Relaxed structures: La2Ru2Al

One point defect at a time was put into La2Ru2Al: Al vacancy; La-on-Al antisite; Ru vacancy. The perfect cell has 35 atoms. Its lattice was held, and the atoms relaxed.

La2Ru2Al (Immm), relaxed in r2SCAN+rVV10:
{"group": "Immm", "cell": {"a": 3.999, "b": 6.107, "c": 8.859}, "sites": [["Al", "2b", 0, 0.5, 0.5], ["La", "4i", 0, 0, 0.3031], ["Ru", "4g", 0, 0.2533, 0]]}

A neutral Al vacancy in La2Ru2Al (Immm), 35-atom cell, relaxed in r2SCAN:
{"group": "C2/m", "cell": {"a": 18.844, "b": 8.909, "c": 10.099, "beta": 115.14}, "sites": [["Al", "4i", 0.0773, 0.5, 0.7033], ["Al", "4i", 0.1492, 0, 0.4559], ["Al", "4i", 0.1993, 0.5, 0.1349], ["La", "4h", 0, 0.191, 0.5], ["La", "8j", 0.068, 0.2908, 0.2122], ["La", "8j", 0.1424, 0.1962, 0.926], ["La", "8j", 0.2193, 0.3061, 0.6495], ["Ru", "4i", 0.0049, 0, 0.2771], ["Ru", "4i", 0.0621, 0.5, 0.9425], ["Ru", "4i", 0.0684, 0.5, 0.4452], ["Ru", "4i", 0.1531, 0, 0.2091], ["Ru", "4i", 0.1556, 0, 0.7122], ["Ru", "4i", 0.2042, 0.5, 0.3836], ["Ru", "4i", 0.2167, 0.5, 0.9008]]}

A neutral Al vacancy in La2Ru2Al (Immm), 35-atom cell, relaxed in PBEsol:
{"group": "C2/m", "cell": {"a": 18.524, "b": 8.76, "c": 10.022, "beta": 114.5}, "sites": [["Al", "4i", 0.0752, 0.5, 0.7051], ["Al", "4i", 0.1483, 0, 0.4473], ["Al", "4i", 0.2039, 0.5, 0.1369], ["La", "4h", 0, 0.1936, 0.5], ["La", "8j", 0.0675, 0.289, 0.2088], ["La", "8j", 0.1427, 0.1967, 0.9266], ["La", "8j", 0.2184, 0.3044, 0.6483], ["Ru", "4i", 0.0031, 0, 0.2687], ["Ru", "4i", 0.0636, 0.5, 0.9484], ["Ru", "4i", 0.0711, 0.5, 0.4492], ["Ru", "4i", 0.1483, 0, 0.1958], ["Ru", "4i", 0.1505, 0, 0.7016], ["Ru", "4i", 0.2048, 0.5, 0.3858], ["Ru", "4i", 0.2168, 0.5, 0.8966]]}

A neutral Al vacancy in La2Ru2Al (Immm), 35-atom cell, relaxed in r2SCAN+rVV10:
{"group": "C2/m", "cell": {"a": 18.754, "b": 8.859, "c": 10.064, "beta": 115.05}, "sites": [["Al", "4i", 0.0776, 0, 0.203], ["Al", "4i", 0.1486, 0.5, 0.9533], ["Al", "4i", 0.1996, 0, 0.636], ["La", "4g", 0, 0.3085, 0], ["La", "8j", 0.0674, 0.2103, 0.7105], ["La", "8j", 0.1424, 0.3037, 0.4261], ["La", "8j", 0.2194, 0.1944, 0.1495], ["Ru", "4i", 0.004, 0.5, 0.7729], ["Ru", "4i", 0.0621, 0, 0.4426], ["Ru", "4i", 0.0684, 0, 0.9443], ["Ru", "4i", 0.1506, 0.5, 0.7041], ["Ru", "4i", 0.1552, 0.5, 0.2099], ["Ru", "4i", 0.2043, 0, 0.8855], ["Ru", "4i", 0.2171, 0, 0.4013]]}

A neutral La-on-Al antisite in La2Ru2Al (Immm), 35-atom cell, relaxed in r2SCAN:
{"group": "C2/m", "cell": {"a": 18.844, "b": 8.909, "c": 10.099, "beta": 115.14}, "sites": [["Al", "4i", 0.07, 0.5, 0.7142], ["Al", "4i", 0.1466, 0, 0.4465], ["Al", "4i", 0.2075, 0.5, 0.1357], ["La", "2a", 0, 0, 0], ["La", "4h", 0, 0.1936, 0.5], ["La", "8j", 0.0752, 0.3069, 0.2272], ["La", "8j", 0.1447, 0.2005, 0.9251], ["La", "8j", 0.2152, 0.3047, 0.6452], ["Ru", "4i", 0.0024, 0, 0.2733], ["Ru", "4i", 0.0655, 0.5, 0.9597], ["Ru", "4i", 0.072, 0.5, 0.465], ["Ru", "4i", 0.1497, 0, 0.6964], ["Ru", "4i", 0.1553, 0, 0.2039], ["Ru", "4i", 0.2091, 0.5, 0.3856], ["Ru", "4i", 0.2129, 0.5, 0.8907]]}

A neutral La-on-Al antisite in La2Ru2Al (Immm), 35-atom cell, relaxed in PBEsol:
{"group": "C2/m", "cell": {"a": 18.524, "b": 8.76, "c": 10.022, "beta": 114.5}, "sites": [["Al", "4i", 0.0702, 0.5, 0.7141], ["Al", "4i", 0.1464, 0, 0.4435], ["Al", "4i", 0.2091, 0.5, 0.1369], ["La", "2a", 0, 0, 0], ["La", "4h", 0, 0.1964, 0.5], ["La", "8j", 0.0746, 0.3047, 0.2244], ["La", "8j", 0.1447, 0.202, 0.9254], ["La", "8j", 0.2146, 0.3025, 0.6438], ["Ru", "4i", 0.0015, 0, 0.2716], ["Ru", "4i", 0.0654, 0.5, 0.961], ["Ru", "4i", 0.0731, 0.5, 0.4646], ["Ru", "4i", 0.1471, 0, 0.6935], ["Ru", "4i", 0.1547, 0, 0.1996], ["Ru", "4i", 0.2086, 0.5, 0.3868], ["Ru", "4i", 0.2144, 0.5, 0.8902]]}

A neutral La-on-Al antisite in La2Ru2Al (Immm), 35-atom cell, relaxed in r2SCAN+rVV10:
{"group": "C2/m", "cell": {"a": 18.754, "b": 8.859, "c": 10.064, "beta": 115.05}, "sites": [["Al", "4i", 0.0709, 0, 0.2138], ["Al", "4i", 0.1462, 0.5, 0.9468], ["Al", "4i", 0.207, 0, 0.6364], ["La", "2d", 0, 0.5, 0.5], ["La", "4g", 0, 0.3059, 0], ["La", "8j", 0.0748, 0.194, 0.7265], ["La", "8j", 0.1448, 0.2991, 0.4257], ["La", "8j", 0.2152, 0.1959, 0.1451], ["Ru", "4i", 0.0019, 0.5, 0.7727], ["Ru", "4i", 0.0652, 0, 0.4587], ["Ru", "4i", 0.0718, 0, 0.9636], ["Ru", "4i", 0.1498, 0.5, 0.1974], ["Ru", "4i", 0.1549, 0.5, 0.7037], ["Ru", "4i", 0.2091, 0, 0.8869], ["Ru", "4i", 0.2138, 0, 0.3921]]}

A neutral Ru vacancy in La2Ru2Al (Immm), 35-atom cell, relaxed in r2SCAN:
34
Lattice="0 0 8.9086 -8.0204 6.1374 0 -2.0051 -9.206 4.4543" pbc="T T T"
La -6.03 3.063 1.748
La -8.007 -0.024 2.719
La -3.95 0.068 2.69
La -8.011 6.065 2.727
Ru -5.757 -4.618 4.454
Ru -2.188 -4.569 4.454
Al -7.899 -3.27 4.454
Al -4.03 -2.824 4.454
Ru -6.19 -1.462 4.454
Ru -1.885 -1.507 4.454
Ru -5.947 1.486 4.454
Ru -2.062 1.553 4.454
Al -8.045 2.88 4.454
Ru -6.178 4.581 4.454
La -4.037 -6.105 6.217
La -8.007 -0.024 6.19
La -3.95 0.068 6.219
La -8.011 6.065 6.181
La -2.029 -3.116 7.14
La -6.017 -3.025 7.164
La -6.03 3.063 7.16
Al -1.996 -6.213 8.909
Al -6.041 -6.02 8.909
Ru -3.949 -4.596 8.909
Ru -4.096 -1.564 8.909
Ru -7.99 -1.55 8.909
Al -2.062 -0.119 8.909
Al -6.009 0.077 8.909
Ru -8.051 1.547 8.909
Ru -3.894 1.562 8.909
Ru -8.021 4.65 8.909
La -2.029 -3.116 10.677
La -6.017 -3.025 10.653
La -4.037 -6.105 11.6

A neutral Ru vacancy in La2Ru2Al (Immm), 35-atom cell, relaxed in PBEsol:
34
Lattice="0 0 8.76 -8.006 6.0287 0 -2.0015 -9.043 4.38" pbc="T T T"
La -5.999 3.014 1.74
La -3.955 0.047 2.631
La -7.997 -0.005 2.654
La -8.006 5.972 2.668
Ru -5.841 -4.568 4.38
Ru -2.113 -4.533 4.38
Al -7.946 -3.161 4.38
Al -4.032 -2.861 4.38
Ru -1.928 -1.475 4.38
Ru -6.158 -1.443 4.38
Ru -5.943 1.459 4.38
Ru -2.041 1.492 4.38
Al -8.011 2.897 4.38
Ru -6.111 4.556 4.38
La -4.027 -6 6.133
La -7.997 -0.005 6.106
La -3.955 0.047 6.129
La -8.006 5.972 6.092
La -2.024 -3.055 7.004
La -6.024 -2.965 7.021
La -5.999 3.014 7.02
Al -1.987 -6.088 8.76
Al -6.015 -5.935 8.76
Ru -3.946 -4.494 8.76
Ru -4.097 -1.57 8.76
Ru -7.962 -1.524 8.76
Al -2.039 -0.128 8.76
Al -5.991 0.09 8.76
Ru -3.876 1.543 8.76
Ru -8.032 1.565 8.76
Ru -8.004 4.504 8.76
La -2.024 -3.055 10.516
La -6.024 -2.965 10.499
La -4.027 -6 11.387

A neutral Ru vacancy in La2Ru2Al (Immm), 35-atom cell, relaxed in r2SCAN+rVV10:
34
Lattice="0 0 8.8593 -7.999 6.1074 0 -1.9997 -9.1611 4.4297" pbc="T T T"
La -6.014 3.047 1.742
La -7.996 -0.033 2.7
La -3.941 0.07 2.669
La -7.988 6.04 2.705
Ru -5.735 -4.59 4.43
Ru -2.191 -4.559 4.43
Al -7.882 -3.252 4.43
Al -4.016 -2.798 4.43
Ru -1.867 -1.498 4.43
Ru -6.175 -1.446 4.43
Ru -5.919 1.471 4.43
Ru -2.066 1.54 4.43
Al -8.023 2.85 4.43
Ru -6.173 4.561 4.43
La -4.023 -6.077 6.187
La -7.996 -0.033 6.159
La -3.941 0.07 6.19
La -7.988 6.04 6.155
La -2.021 -3.098 7.095
La -5.999 -3.012 7.12
La -6.014 3.047 7.118
Al -1.993 -6.192 8.859
Al -6.026 -5.978 8.859
Ru -3.931 -4.567 8.859
Ru -7.965 -1.552 8.859
Ru -4.081 -1.553 8.859
Al -2.049 -0.107 8.859
Al -5.995 0.081 8.859
Ru -8.039 1.541 8.859
Ru -3.886 1.565 8.859
Ru -8.002 4.617 8.859
La -2.021 -3.098 10.623
La -5.999 -3.012 10.598
La -4.023 -6.077 11.531
